Relaxed structures: Ba2SrCaSe3S

The S and Se atoms of Ba2SrCaSe3S were arranged in different patterns on the sites that they share. All patterns used one cell of 16 atoms with 8 of these sites, and the atoms and the lattice relaxed.

Ba2SrCaSe3S (C2/m), C2/m order with 50% unlike pairs, relaxed in PBEsol:
{"group": "C2/m", "cell": {"a": 15.261, "b": 8.833, "c": 8.844, "beta": 125.25}, "sites": [["Ba", "2c", 0, 0, 0.5], ["Ba", "2d", 0, 0.5, 0.5], ["Ba", "4f", 0.25, 0.25, 0.5], ["Ca", "4e", 0.25, 0.25, 0], ["S", "4i", 0.246, 0.5, 0.2319], ["Se", "4i", 0.2455, 0, 0.2275], ["Se", "8j", 0.0094, 0.2501, 0.7686], ["Sr", "2a", 0, 0, 0], ["Sr", "2b", 0, 0.5, 0]]}

Ba2SrCaSe3S (C2/m), C2/m order with 50% unlike pairs, relaxed in r2SCAN:
{"group": "C2/m", "cell": {"a": 15.463, "b": 8.95, "c": 8.967, "beta": 125.23}, "sites": [["Ba", "2a", 0, 0, 0], ["Ba", "2b", 0, 0.5, 0], ["Ba", "4e", 0.25, 0.25, 0], ["Ca", "4f", 0.25, 0.25, 0.5], ["S", "4i", 0.2458, 0.5, 0.7315], ["Se", "4i", 0.2454, 0, 0.7272], ["Se", "8j", 0.0095, 0.2501, 0.269], ["Sr", "2c", 0, 0, 0.5], ["Sr", "2d", 0, 0.5, 0.5]]}

Ba2SrCaSe3S (P1), relaxed in PBEsol:
16
Lattice="-0.0009 8.8173 0.0009 7.6348 -4.4095 -0.0006 -5.091 -0.0002 -7.2182" pbc="T T T"
Ba 2.543 -0.02 -7.195
Ba -1.351 2.228 -7.195
Ba 2.521 4.427 -7.176
Se -0.078 -0.001 -5.272
Se -0.082 4.409 -5.259
S 3.82 -2.208 -5.24
Se 3.827 2.204 -5.232
Ca 5.037 -0.035 -3.605
Sr 1.256 2.234 -3.57
Ca 5.001 4.442 -3.587
Sr 1.292 6.583 -3.588
Se 2.555 0 -1.916
Se -1.351 2.203 -1.944
S 2.552 4.409 -1.914
Se -1.347 6.614 -1.928
Ba 3.768 6.587 -0.002

Ba2SrCaSe3S (P1), relaxed in r2SCAN:
16
Lattice="-0.0007 8.9333 0.0006 7.7357 -4.4673 -0.0003 -5.1585 -0.0001 -7.3209" pbc="T T T"
Ba 2.575 -0.019 -7.298
Ba -1.367 2.257 -7.298
Ba 2.554 4.485 -7.279
S 3.871 -2.237 -5.31
Se -0.078 -0.001 -5.345
Se 3.876 2.234 -5.304
Se -0.083 4.467 -5.332
Ca 5.105 -0.034 -3.655
Sr 1.272 2.262 -3.621
Ca 5.069 4.499 -3.638
Sr 1.307 6.671 -3.639
Se -1.37 2.232 -1.975
Se -1.364 6.701 -1.957
Se 2.589 0 -1.946
S 2.586 4.468 -1.945
Ba 3.819 6.675 -0.002

Ba2SrCaSe3S (C2/m), C2/m order with 42% unlike pairs, relaxed in HSE06:
{"group": "C2/m", "cell": {"a": 15.471, "b": 8.917, "c": 8.933, "beta": 125.11}, "sites": [["Ba", "4g", 0, 0.2445, 0], ["Ba", "4i", 0.2478, 0, 0.9975], ["Ca", "4i", 0.2469, 0, 0.4976], ["S", "4i", 0.0082, 0, 0.2674], ["Se", "4i", 0.0078, 0.5, 0.2663], ["Se", "8j", 0.2455, 0.25, 0.7283], ["Sr", "4h", 0, 0.2434, 0.5]]}

Ba2SrCaSe3S (C2/m), C2/m order with 42% unlike pairs, relaxed in PBEsol:
{"group": "C2/m", "cell": {"a": 15.278, "b": 8.808, "c": 8.823, "beta": 125.11}, "sites": [["Ba", "4g", 0, 0.2443, 0], ["Ba", "4i", 0.2477, 0, 0.9974], ["Ca", "4i", 0.2469, 0, 0.4976], ["S", "4i", 0.0085, 0, 0.2679], ["Se", "4i", 0.0081, 0.5, 0.2665], ["Se", "8j", 0.2455, 0.25, 0.7278], ["Sr", "4h", 0, 0.2433, 0.5]]}

Ba2SrCaSe3S (C2/m), C2/m order with 42% unlike pairs, relaxed in r2SCAN:
{"group": "C2/m", "cell": {"a": 15.482, "b": 8.923, "c": 8.946, "beta": 125.09}, "sites": [["Ba", "4g", 0, 0.2445, 0], ["Ba", "4i", 0.2477, 0, 0.9975], ["Ca", "4i", 0.247, 0, 0.4978], ["S", "4i", 0.0087, 0, 0.2684], ["Se", "4i", 0.0081, 0.5, 0.2668], ["Se", "8j", 0.2454, 0.25, 0.7274], ["Sr", "4h", 0, 0.2436, 0.5]]}
